Relaxed structures: Fe3Ni2

The outermost plane of Fe on both faces of a (0001) film of Fe3Ni2 was replaced by Mo, Ru or W. The film has 10 atoms in its cell. They relaxed, at the in-plane lattice that an earlier step gave it.

A (0001) film of Fe3Ni2, about 8 Å thick ({111} on the underlying cubic axes), spin-polarized, relaxed in PBE (VASP):
10
Lattice="4.0405 0 0 -2.0202 3.4992 0 0 0 20.4593" pbc="T T F"
Fe 0 0 6.687
Ni 0 2.333 7.547
Fe 2.02 1.166 7.985
Ni 0 0 8.993
Fe 0 2.333 9.972
Fe 2.02 1.166 10.487
Ni 0 0 11.466
Fe 0 2.333 12.475
Ni 2.02 1.166 12.912
Fe 0 0 13.772

A (0001) film of Fe3Ni2, about 8 Å thick ({111} on the underlying cubic axes), with Mo for the outermost Fe, spin-polarized, relaxed in PBE (VASP) (doubtful):
10
Lattice="4.0405 0 0 -2.0202 3.4992 0 0 0 20.1283" pbc="T T F"
Mo 0 0 6.456
Fe 2.02 1.166 7.387
Ni 0 2.333 7.796
Ni 0 0 8.825
Fe 2.02 1.166 9.853
Fe 0 2.333 10.275
Ni 0 0 11.303
Ni 2.02 1.166 12.332
Fe 0 2.333 12.741
Mo 0 0 13.673

A (0001) film of Fe3Ni2, about 8 Å thick ({111} on the underlying cubic axes), with Ru for the outermost Fe, spin-polarized, relaxed in PBE (VASP):
10
Lattice="4.0405 0 0 -2.0202 3.4992 0 0 0 20.1283" pbc="T T F"
Ru 0 0 6.398
Ni 0 2.333 7.471
Fe 2.02 1.166 7.628
Ni 0 0 8.834
Fe 0 2.333 9.821
Fe 2.02 1.166 10.307
Ni 0 0 11.295
Fe 0 2.333 12.501
Ni 2.02 1.166 12.657
Ru 0 0 13.731

A (0001) film of Fe3Ni2, about 8 Å thick ({111} on the underlying cubic axes), with W for the outermost Fe, spin-polarized, relaxed in PBE (VASP):
10
Lattice="4.0405 0 0 -2.0202 3.4992 0 0 0 20.1283" pbc="T T F"
W 0 0 6.487
Fe 2.02 1.166 7.389
Ni 0 2.333 7.744
Ni 0 0 8.826
Fe 2.02 1.166 9.862
Fe 0 2.333 10.266
Ni 0 0 11.303
Ni 2.02 1.166 12.384
Fe 0 2.333 12.74
W 0 0 13.641
